SrZnSiSe4 (Ama2)

SrZnSiSe4 was derived from EuZnSiSe4 (Ama2; itself made from EuGa2S4 by substitution) by replacing Eu by Sr.

The geometry is from LDA (VASP, 500 eV cutoff) under symmetry constraints. Single-point runs followed with the hybrid HSE06 (VASP). Values from the machine-learned potential SevenNet-0 follow a separate relaxation.

Computing times, on virtual CPUs of a shared server
Method | k-points | One run
LDA (VASP) | 3×5×5 | 1.7 min on 6 CPUs
r2SCAN+rVV10 (VASP) | 3×5×5 | 12 min on 4 CPUs
HSE06 (VASP) | 2×3×3 | 7.2 min on 12 CPUs
SevenNet-0 | n/a | under 1 s on 1 CPU
One run is the wall time to compute the 14-atom cell from scratch, at fixed geometry with those k-points, plus any analysis of its bands, orbitals and charges, which differs between methods.

The HSE06 k-mesh misses a band edge, which was reached by a step of 0.37 eV along the LDA bands. In LDA, the valence edge lies off the points of symmetry and was only roughly located, which at times puts the hole mass 10% or more off.

The crystal is orthorhombic (Ama2). Its primitive cell in extended XYZ format, in Å:
14
Lattice="0 -10.6854 0 -5.3137 0 3.0421 -5.3137 0 -3.0421" pbc="T T T"
Si -2.561 -2.671 -0.104
Si -2.561 -8.014 0.104
Zn -8.053 -2.671 -0.087
Zn -8.053 -8.014 0.087
Se -6.147 -2.671 -1.659
Se -4.433 -2.671 1.244
Se -6.147 -8.014 1.659
Se -4.433 -8.014 -1.244
Se -2.66 -9.826 1.506
Se -2.66 -0.859 -1.506
Se -2.66 -6.202 1.506
Se -2.66 -4.484 -1.506
Sr -5.37 0 0
Sr -5.37 -5.343 0

Band gap (eV): LDA gives 1.87, HSE06 gives 2.98
Formation energy (eV/atom): LDA gives −0.984, SevenNet-0 gives −1.006
Volume per atom (Å³): LDA gives 24.68, SevenNet-0 gives 27.41
Bulk modulus (GPa): SevenNet-0 gives 26
Harmonic-mean electron mass (m_e): LDA gives 0.376
Harmonic-mean hole mass (m_e): LDA gives 0.88

In LDA the gap is indirect; the valence edge is mainly Se p; the conduction edge is mainly Si s and Se p.

At 0 K, SevenNet-0 finds no imaginary vibration in a supercell of 56 atoms.